Computed properties of PCl5 (P4/nmm)

This crystal was built from PI5 (Pmmn; itself made from AsCl5 by substitution) by replacing I by Cl.

How was it computed?
r2SCAN+D3(BJ): meta-GGA DFT (VASP), gave the structure
HSE06+D3(BJ): hybrid DFT (VASP), at the r2SCAN+D3(BJ) geometry
rev-vdW-DF2: plane-wave DFT (Quantum ESPRESSO), relaxed for itself
v2-sregTM: meta-GGA DFT (VASP), at the r2SCAN+D3(BJ) geometry

Computing times, on virtual CPUs of a shared AMD EPYC server
Method | k-points | One run
r2SCAN+D3(BJ) (VASP) | 4×4×5 | not given
r2SCAN+D3(BJ) (GPAW) | 4×4×5 | 5.2 min on 6 CPUs
rev-vdW-DF2 (Quantum ESPRESSO) | 4×4×5 | not given
r2SCAN+rVV10 (VASP) | 4×4×5 | not given
v2-sregTM (VASP) | 4×4×5 | not given
HSEsol (VASP) | 2×2×3 | not given
HSE06+D3(BJ) (VASP) | 4×4×6 | not given
One run is the wall time to compute the 12-atom cell from scratch, at fixed geometry with those k-points, plus any analysis of its bands, orbitals and charges, which differs between methods. HSE06+D3(BJ) (VASP) takes its exact exchange from every second k-point along each axis.

A machine-learned potential finds that this structure, once disturbed, distorts and gains at least 37 meV per atom. The formation energy's elemental references include orthorhombic P. v2-sregTM is a simplified and regularised form of Tao and Mo's meta-GGA. v2-sregTM typically makes a semiconductor's gap 0.9 eV too narrow.

Where are the atoms?
The crystal is tetragonal, P4/nmm (No. 129, origin choice 1), with a = 7.363 Å, c = 5.795 Å. Its sites are P 2c (1/2, 0, 0.174); Cl 8i (0.223, 0, 0.252), 2c (0, 1/2, 0.169). P has 5 Cl at 1.99 to 2.09 Å.

What does the calculation predict?
Property | r2SCAN+D3(BJ) | HSE06+D3(BJ) | rev-vdW-DF2 | v2-sregTM
Band gap (eV) | 1.57 | 2.56 | 0.99 | 1.38
Formation energy (eV/atom) | −0.730 | n/a | −0.684 | n/a
Volume per atom (Å³) | 26.18 | n/a | 26.78 | n/a
Harmonic-mean electron mass (m_e) | 0.583 | n/a | n/a | 0.586
Harmonic-mean hole mass (m_e) | 1.92 | n/a | n/a | 1.95

In r2SCAN+D3(BJ) the gap is direct; the valence edge is mainly Cl p; the conduction edge is mainly Cl p and P s.